Relaxed structures: TiCoGe

Hydrostatic pressure was applied to TiCoGe. The atoms and the lattice relaxed at each pressure.

TiCoGe (P-62m), spin-polarized, relaxed in r2SCAN (VASP):
{"group": "P-62m", "cell": {"a": 6.175, "c": 3.69}, "sites": [["Co", "3g", 0, 0.7553, 0.5], ["Ge", "1a", 0, 0, 0], ["Ge", "2d", "1/3", "2/3", 0.5], ["Ti", "3f", 0, 0.4298, 0]]}

TiCoGe (P-62m), at 2.5 GPa, spin-polarized, relaxed in r2SCAN (VASP):
{"group": "P-62m", "cell": {"a": 6.144, "c": 3.675}, "sites": [["Co", "3g", 0, 0.7555, 0.5], ["Ge", "1a", 0, 0, 0], ["Ge", "2d", "1/3", "2/3", 0.5], ["Ti", "3f", 0, 0.4298, 0]]}

TiCoGe (P-62m), at 2.5 GPa, spin-polarized, relaxed in PBEsol (VASP):
{"group": "P-62m", "cell": {"a": 6.06, "c": 3.705}, "sites": [["Co", "3g", 0, 0.7585, 0.5], ["Ge", "1a", 0, 0, 0], ["Ge", "2d", "1/3", "2/3", 0.5], ["Ti", "3f", 0, 0.4321, 0]]}

TiCoGe (P-62m), at 5 GPa, spin-polarized, relaxed in r2SCAN (VASP):
{"group": "P-62m", "cell": {"a": 6.116, "c": 3.661}, "sites": [["Co", "3g", 0, 0.7557, 0.5], ["Ge", "1a", 0, 0, 0], ["Ge", "2d", "1/3", "2/3", 0.5], ["Ti", "3f", 0, 0.4298, 0]]}

TiCoGe (P-62m), at 5 GPa, spin-polarized, relaxed in PBEsol (VASP):
{"group": "P-62m", "cell": {"a": 6.034, "c": 3.692}, "sites": [["Co", "3g", 0, 0.7586, 0.5], ["Ge", "1a", 0, 0, 0], ["Ge", "2d", "1/3", "2/3", 0.5], ["Ti", "3f", 0, 0.4321, 0]]}

TiCoGe (P-62m), at 10 GPa, spin-polarized, relaxed in r2SCAN (VASP):
{"group": "P-62m", "cell": {"a": 6.065, "c": 3.636}, "sites": [["Co", "3g", 0, 0.756, 0.5], ["Ge", "1a", 0, 0, 0], ["Ge", "2d", "1/3", "2/3", 0.5], ["Ti", "3f", 0, 0.4298, 0]]}

TiCoGe (P-62m), at 10 GPa, spin-polarized, relaxed in PBEsol (VASP):
{"group": "P-62m", "cell": {"a": 5.987, "c": 3.666}, "sites": [["Co", "3g", 0, 0.7586, 0.5], ["Ge", "1a", 0, 0, 0], ["Ge", "2d", "1/3", "2/3", 0.5], ["Ti", "3f", 0, 0.432, 0]]}
